Relaxed structures: BaSr3Pb4

Biaxial strain was applied to BaSr3Pb4 in the (001) plane. Positive strain is tensile. Indices refer to the conventional cell of the ordered crystal (Cm). The atoms and the rest of the lattice relaxed, so that the only stress is the imposed one.

BaSr3Pb4 (Cm), -1% biaxial strain in the (001) plane, relaxed in PBE (VASP):
{"group": "Cm", "cell": {"a": 10.268, "b": 9.384, "c": 6.837, "beta": 112.07}, "sites": [["Ba", "2a", 0.1956, 0, 0.2803], ["Pb", "2a", 0.3305, 0.5, 0.8237], ["Pb", "2a", 0.3352, 0, 0.8384], ["Pb", "4b", 0.4155, 0.252, 0.1624], ["Sr", "2a", 0.1903, 0.5, 0.2636], ["Sr", "4b", 0.0588, 0.2494, 0.7346]]}

BaSr3Pb4 (Cm), -0.5% biaxial strain in the (001) plane, relaxed in PBE (VASP):
{"group": "Cm", "cell": {"a": 10.32, "b": 9.431, "c": 6.824, "beta": 112.21}, "sites": [["Ba", "2a", 0.1951, 0, 0.2791], ["Pb", "2a", 0.3304, 0.5, 0.8237], ["Pb", "2a", 0.3355, 0, 0.8384], ["Pb", "4b", 0.4154, 0.252, 0.1627], ["Sr", "2a", 0.1902, 0.5, 0.2631], ["Sr", "4b", 0.0589, 0.2493, 0.7351]]}

BaSr3Pb4 (Cm), +0.5% biaxial strain in the (001) plane, relaxed in PBE (VASP):
{"group": "Cm", "cell": {"a": 10.424, "b": 9.526, "c": 6.799, "beta": 112.48}, "sites": [["Ba", "2a", 0.1942, 0, 0.2769], ["Pb", "2a", 0.3304, 0.5, 0.8238], ["Pb", "2a", 0.3362, 0, 0.8386], ["Pb", "4b", 0.4153, 0.252, 0.1634], ["Sr", "2a", 0.1899, 0.5, 0.2621], ["Sr", "4b", 0.0593, 0.2493, 0.7359]]}

BaSr3Pb4 (Cm), +1% biaxial strain in the (001) plane, relaxed in PBE (VASP):
{"group": "Cm", "cell": {"a": 10.475, "b": 9.573, "c": 6.787, "beta": 112.63}, "sites": [["Ba", "2a", 0.1938, 0, 0.2759], ["Pb", "2a", 0.3304, 0.5, 0.8238], ["Pb", "2a", 0.3365, 0, 0.8388], ["Pb", "4b", 0.4153, 0.252, 0.1636], ["Sr", "2a", 0.1898, 0.5, 0.2616], ["Sr", "4b", 0.0595, 0.2492, 0.7363]]}

BaSr3Pb4 (Cm), +1% biaxial strain in the (001) plane, other dimensions held, relaxed in PBE (VASP):
{"group": "Cm", "cell": {"a": 10.475, "b": 9.573, "c": 6.822, "beta": 112.55}, "sites": [["Ba", "2a", 0.1941, 0, 0.2764], ["Pb", "2a", 0.3304, 0.5, 0.8242], ["Pb", "2a", 0.3362, 0, 0.8389], ["Pb", "4b", 0.4153, 0.2519, 0.163], ["Sr", "2a", 0.1899, 0.5, 0.2617], ["Sr", "4b", 0.0594, 0.2493, 0.7364]]}
